Relaxed structures: KAgZrF6

In KAgZrF6, every Zr atom was replaced by Ti or Sn. Each began in the structure of KAgZrF6, and the atoms and the lattice relaxed within its symmetry.

KAgZrF6 (P312), relaxed in BLYP (SIESTA):
{"group": "P312", "cell": {"a": 6.23, "c": 5.287}, "sites": [["Ag", "1d", "1/3", "2/3", 0.5], ["F", "6l", 0.3953, 0.0574, 0.7168], ["K", "1a", 0, 0, 0], ["Zr", "1f", "2/3", "1/3", 0.5]]}

KAgTiF6 (P312), relaxed in PBEsol (our DFT code) (doubtful: two programs disagree under PBEsol):
{"group": "P312", "cell": {"a": 5.877, "c": 5.239}, "sites": [["Ag", "1d", "1/3", "2/3", 0.5], ["F", "6l", 0.406, 0.0687, 0.7039], ["K", "1a", 0, 0, 0], ["Ti", "1f", "2/3", "1/3", 0.5]]}

KAgTiF6 (P312), relaxed in BLYP (SIESTA):
{"group": "P312", "cell": {"a": 6.079, "c": 5.204}, "sites": [["Ag", "1d", "1/3", "2/3", 0.5], ["F", "6l", 0.4096, 0.0724, 0.7082], ["K", "1a", 0, 0, 0], ["Ti", "1f", "2/3", "1/3", 0.5]]}

KAgSnF6 (P312), relaxed in PBEsol (our DFT code) (doubtful: two programs disagree under PBEsol):
{"group": "P312", "cell": {"a": 5.962, "c": 5.356}, "sites": [["Ag", "1d", "1/3", "2/3", 0.5], ["F", "6l", 0.3931, 0.0568, 0.7097], ["K", "1a", 0, 0, 0], ["Sn", "1f", "2/3", "1/3", 0.5]]}

KAgSnF6 (P312), relaxed in BLYP (SIESTA):
{"group": "P312", "cell": {"a": 6.2, "c": 5.27}, "sites": [["Ag", "1d", "1/3", "2/3", 0.5], ["F", "6l", 0.3953, 0.0569, 0.7173], ["K", "1a", 0, 0, 0], ["Sn", "1f", "2/3", "1/3", 0.5]]}

KAgTiF6 (P312), held on the lattice of KAgZrF6, relaxed in r2SCAN (our DFT code) (doubtful: two programs disagree under PBEsol):
{"group": "P312", "cell": {"a": 6.059, "c": 5.213}, "sites": [["Ag", "1d", "1/3", "2/3", 0.5], ["F", "6l", 0.4127, 0.0724, 0.7024], ["K", "1a", 0, 0, 0], ["Ti", "1f", "2/3", "1/3", 0.5]]}

KAgTiF6 (P312), held on the lattice of KAgZrF6, relaxed in PBEsol (our DFT code) (doubtful: two programs disagree under PBEsol):
{"group": "P312", "cell": {"a": 5.995, "c": 5.38}, "sites": [["Ag", "1d", "1/3", "2/3", 0.5], ["F", "6l", 0.4111, 0.0706, 0.6974], ["K", "1a", 0, 0, 0], ["Ti", "1f", "2/3", "1/3", 0.5]]}

KAgTiF6 (P312), held on the lattice of KAgZrF6, relaxed in BLYP (SIESTA):
{"group": "P312", "cell": {"a": 6.23, "c": 5.286}, "sites": [["Ag", "1d", "1/3", "2/3", 0.5], ["F", "6l", 0.4152, 0.0753, 0.7034], ["K", "1a", 0, 0, 0], ["Ti", "1f", "2/3", "1/3", 0.5]]}
